Relaxed structures: In3Al2NP4

In In3Al2NP4, every P atom was replaced by As or Sb. Each began in the structure of In3Al2NP4, and the atoms and the lattice relaxed within its symmetry.

In3Al2NP4 (Imm2), relaxed in r2SCAN (VASP):
{"group": "Imm2", "cell": {"a": 3.928, "b": 19.546, "c": 5.453}, "sites": [["Al", "4d", 0, 0.0805, 0.9816], ["In", "2b", 0, 0.5, 0.0611], ["In", "4d", 0, 0.2994, 0.9803], ["N", "2a", 0, 0, 0.7891], ["P", "4d", 0, 0.1858, 0.7613], ["P", "4d", 0, 0.4079, 0.7267]]}

In3Al2NP4 (Imm2), relaxed in PBEsol (VASP):
{"group": "Imm2", "cell": {"a": 3.917, "b": 19.515, "c": 5.43}, "sites": [["Al", "4d", 0, 0.0804, 0.0184], ["In", "2b", 0, 0.5, 0.9376], ["In", "4d", 0, 0.2993, 0.0201], ["N", "2a", 0, 0, 0.2139], ["P", "4d", 0, 0.1859, 0.2387], ["P", "4d", 0, 0.408, 0.2721]]}

In3Al2NAs4 (Imm2), relaxed in PBEsol (VASP):
{"group": "Imm2", "cell": {"a": 4.041, "b": 20.174, "c": 5.564}, "sites": [["Al", "4d", 0, 0.0771, 0.0216], ["As", "4d", 0, 0.1844, 0.2397], ["As", "4d", 0, 0.4089, 0.2702], ["In", "2b", 0, 0.5, 0.9268], ["In", "4d", 0, 0.2985, 0.0236], ["N", "2a", 0, 0, 0.2131]]}

In3Al2NSb4 (Imm2), relaxed in PBEsol (VASP):
{"group": "Imm2", "cell": {"a": 4.304, "b": 21.606, "c": 5.847}, "sites": [["Al", "4d", 0, 0.0709, 0.0297], ["In", "2b", 0, 0.5, 0.9009], ["In", "4d", 0, 0.2972, 0.0322], ["N", "2a", 0, 0, 0.2131], ["Sb", "4d", 0, 0.1821, 0.2422], ["Sb", "4d", 0, 0.4109, 0.264]]}

In3Al2NAs4 (Imm2), held on the lattice of In3Al2NP4, relaxed in r2SCAN (VASP):
{"group": "Imm2", "cell": {"a": 3.928, "b": 19.546, "c": 5.453}, "sites": [["Al", "4d", 0, 0.0776, 0.9817], ["As", "4d", 0, 0.1831, 0.7585], ["As", "4d", 0, 0.4092, 0.7306], ["In", "2b", 0, 0.5, 0.0767], ["In", "4d", 0, 0.2976, 0.9727], ["N", "2a", 0, 0, 0.7862]]}

In3Al2NAs4 (Imm2), held on the lattice of In3Al2NP4, relaxed in PBEsol (VASP):
{"group": "Imm2", "cell": {"a": 3.918, "b": 19.515, "c": 5.429}, "sites": [["Al", "4d", 0, 0.0772, 0.9825], ["As", "4d", 0, 0.1826, 0.7572], ["As", "4d", 0, 0.4094, 0.7329], ["In", "2b", 0, 0.5, 0.0801], ["In", "4d", 0, 0.297, 0.9708], ["N", "2a", 0, 0, 0.7831]]}
